Relaxed structures: Sc5CoGa4

Biaxial strain was applied to Sc5CoGa4 in the (001) plane. Positive strain is tensile. Indices refer to the conventional cell of the ordered crystal (P4/mmm). The atoms and the rest of the lattice relaxed, so that the only stress is the imposed one.

Sc5CoGa4 (P4/mmm), -1% biaxial strain in the (001) plane, spin-polarized, relaxed in PBEsol (VASP):
{"group": "P4/mmm", "cell": {"a": 3.17, "c": 17.288}, "sites": [["Co", "1d", 0.5, 0.5, 0.5], ["Ga", "2h", 0.5, 0.5, 0.104], ["Ga", "2h", 0.5, 0.5, 0.3108], ["Sc", "1a", 0, 0, 0], ["Sc", "2g", 0, 0, 0.2078], ["Sc", "2g", 0, 0, 0.4138]]}

Sc5CoGa4 (P4/mmm), -2% biaxial strain in the (001) plane, spin-polarized, relaxed in PBEsol (VASP):
{"group": "P4/mmm", "cell": {"a": 3.138, "c": 17.565}, "sites": [["Co", "1d", 0.5, 0.5, 0.5], ["Ga", "2h", 0.5, 0.5, 0.104], ["Ga", "2h", 0.5, 0.5, 0.3109], ["Sc", "1a", 0, 0, 0], ["Sc", "2g", 0, 0, 0.208], ["Sc", "2g", 0, 0, 0.4147]]}

Sc5CoGa4 (P4/mmm), -3% biaxial strain in the (001) plane, spin-polarized, relaxed in PBEsol (VASP):
{"group": "P4/mmm", "cell": {"a": 3.106, "c": 17.835}, "sites": [["Co", "1d", 0.5, 0.5, 0.5], ["Ga", "2h", 0.5, 0.5, 0.104], ["Ga", "2h", 0.5, 0.5, 0.3109], ["Sc", "1a", 0, 0, 0], ["Sc", "2g", 0, 0, 0.2081], ["Sc", "2g", 0, 0, 0.4154]]}

Sc5CoGa4 (P4/mmm), -3% biaxial strain in the (001) plane, other dimensions held, spin-polarized, relaxed in PBEsol (VASP):
{"group": "P4/mmm", "cell": {"a": 3.106, "c": 17.008}, "sites": [["Co", "1d", 0.5, 0.5, 0.5], ["Ga", "2h", 0.5, 0.5, 0.1038], ["Ga", "2h", 0.5, 0.5, 0.3103], ["Sc", "1a", 0, 0, 0], ["Sc", "2g", 0, 0, 0.2075], ["Sc", "2g", 0, 0, 0.4135]]}
